Computed properties of Co2RhNi3Cd6 (Immm)

This crystal was built from RhNiZn2 (Fm-3m) by replacing 66.7% of the Rh by Co in an ordered pattern, then replacing Zn by Cd.

Structure relaxed by r2SCAN in our DFT code. Relaxed separately: the hybrid HSE06 (our DFT code) and PBEsol (our DFT code).

Computing times, on virtual CPUs of a shared AMD EPYC server
Method | k-points | One run
r2SCAN (our DFT code) | 7×7×7 | 1.7 min on 4 CPUs
PBEsol (our DFT code) | 7×7×7 | 2 min on 2 CPUs
v2-sregTM (VASP) | 7×7×7 | not given
r2SCAN (our DFT code, second run) | 7×7×7 | 1.9 min on 2 CPUs
HSEsol (our DFT code) | 7×7×7 | 3.2 min on 16 CPUs
HSE06 (our DFT code) | 7×7×7 | 4 min on 16 CPUs
One run is the wall time to compute the 12-atom cell from scratch, at fixed geometry with those k-points, plus any analysis of its bands, orbitals and charges, which differs between methods.

r2SCAN tends to overstate a metal's moments. HSE06 tends to make a metal's bands too wide and its moments too large, so a GGA is often nearer to measurement. The density of states is a broadened average over interpolated bands, and can be 20% or more from the value at the Fermi level itself. The spins were started parallel, and another order may lie lower.

The crystal is orthorhombic (Immm). Its primitive cell in POSCAR format:
Co2RhNi3Cd6
1.0
3.1328 -3.1328 0
0 0 6.2394
-6.2685 -3.1358 -3.1197
Ni Cd Co Rh
3 6 2 1
Direct
0.9979 0.9979 0.9957
0.3333 0.3333 0.6667
0.6688 0.6688 0.3376
0.8333 0.0886 0.6667
0.1655 0.413 0.331
0.5012 0.7487 0.0024
0.5012 0.2537 0.0024
0.8333 0.5781 0.6667
0.1655 0.918 0.331
0.6646 0.1646 0.3292
0.0021 0.5021 0.0041
0.3333 0.8333 0.6667

At 0 K, r2SCAN finds no imaginary vibration at the zone centre. In r2SCAN it is unstable against its elements.

Property | Method and value
Formation energy (eV/atom) | r2SCAN gives 0.140, PBEsol gives 0.141
Spin moment per atom (μB) | r2SCAN gives 0.29, HSE06 gives 0.38, PBEsol gives 0.02
Volume per atom (Å³) | r2SCAN gives 15.32, PBEsol gives 14.58
Density of states within 0.4 eV of E_F (states/eV per atom) | r2SCAN gives 0.52, HSE06 gives 0.34, PBEsol gives 1.04
Highest phonon at Γ (cm⁻¹) | r2SCAN gives 210

It has no band gap in r2SCAN. It has none in HSEsol or HSE06 either. Local-orbital PBEsol in the program CP2K has no result, as it didn't converge within the allowed steps.